Magnetic moments of Gd2Ti2O5S2 (I4/mmm)

The starting structure is that of Sm2Ti2O5S2 (I4/mmm), with Sm replaced by Gd.

VASP relaxed the atoms and the lattice in PBE+U, with PBE PAW potentials (O, S, Ti_pv, Gd), a 520 eV cutoff, Gaussian smearing of 0.05 eV, U = 6 eV on Gd f and 6×3×6 k-points along the computed cell's own vectors. The spins are collinear and spin–orbit coupling is left out, so no moment has an orbital part. An atom's moment is the part within a sphere round it, so the atoms' moments needn't add up to the cell's. In a test, a search of spin orders like the one below ended with antiparallel spins for three in four known antiferromagnets, and with parallel ones for seven in eight ferromagnets.

Computing times, on virtual CPUs of a shared server
Method | k-points | Work | Runs | Total CPU time
PBE+U (VASP) | 6×3×6 | 1 cell of 22 atoms, relaxed | 7 | 14 h
A total includes any relaxation, mostly from another method's geometry, and further runs for band edges, spin states, other properties or references, whose cells and meshes can differ.

The PBE+U formation energy is against the pure elements, each relaxed by the same method. It includes the fitted corrections of Wang et al. (2021) that the Materials Project uses: −0.687 eV for each O and −0.503 eV for each S. In a test on known compounds, such values lay typically 0.05 eV per atom from measured enthalpies, and over 0.18 in one case of ten. It doesn't show whether the crystal is stable against other compounds.

The crystal is tetragonal (I4/mmm). Its 22-atom cell in extended XYZ format, in Å:
22
Lattice="0 -3.8242 0 -7.6485 0 0 1.9121 -1.9121 -11.5867" pbc="T T T"
O -1.912 -3.824 -2.278
O 0 -1.912 -2.278
O 0 -1.912 -9.308
O -1.912 -3.824 -9.308
O -1.912 -1.912 0
O -5.736 -3.824 -2.278
O -3.824 -1.912 -2.278
O -3.824 -1.912 -9.308
O -5.736 -3.824 -9.308
O -5.736 -1.912 0
S -1.912 -1.912 -4.739
S 0 -3.824 -6.848
S -5.736 -1.912 -4.739
S -3.824 -3.824 -6.848
Ti -1.912 -1.912 -1.813
Ti 0 -3.824 -9.774
Ti -5.736 -1.912 -1.813
Ti -3.824 -3.824 -9.774
Gd 0 -3.824 -3.858
Gd -1.912 -1.912 -7.729
Gd -3.824 -3.824 -3.858
Gd -5.736 -1.912 -7.729

Spin moments in μB, in the same order of atoms:
PBE+U: 0.00 −0.01 0.00 −0.01 0.00 0.00 0.01 0.00 0.01 0.00 0.00 0.00 0.00 0.00 0.00 0.00 0.00 0.00 6.86 6.86 −6.86 −6.86

Property | Method and value
Net spin moment of the 22-atom cell | PBE+U gives 0.00 μB
Formation energy | PBE+U gives −3.284 eV/atom
Volume | PBE+U gives 15.40 Å³ per atom

In PBE+U the state given has antiparallel spins that cancel, and a gap at the computed k-points. Its spins started with sizes of 7 μB on Gd. The cell was doubled to hold this order. The crystal was first relaxed from a start with parallel spins, and two other patterns of signs were then tried at that geometry. The lower lay 2 meV per atom of Gd below the first state, so it was relaxed in its turn and is the one given. The first had parallel spins, with a net moment of 28.00 μB for this cell. So small a difference leaves the true order open. The relaxation kept the symmetry of the atoms and their starting spins. Any distortions of under 0.02 Å were then averaged out.

The measured lattice constant a is 3.802 Å (Shoji et al., 2025), while PBE+U gives 3.824 Å. The measured lattice constant c is 22.908 Å (Shoji et al., 2025), while PBE+U gives 23.173 Å.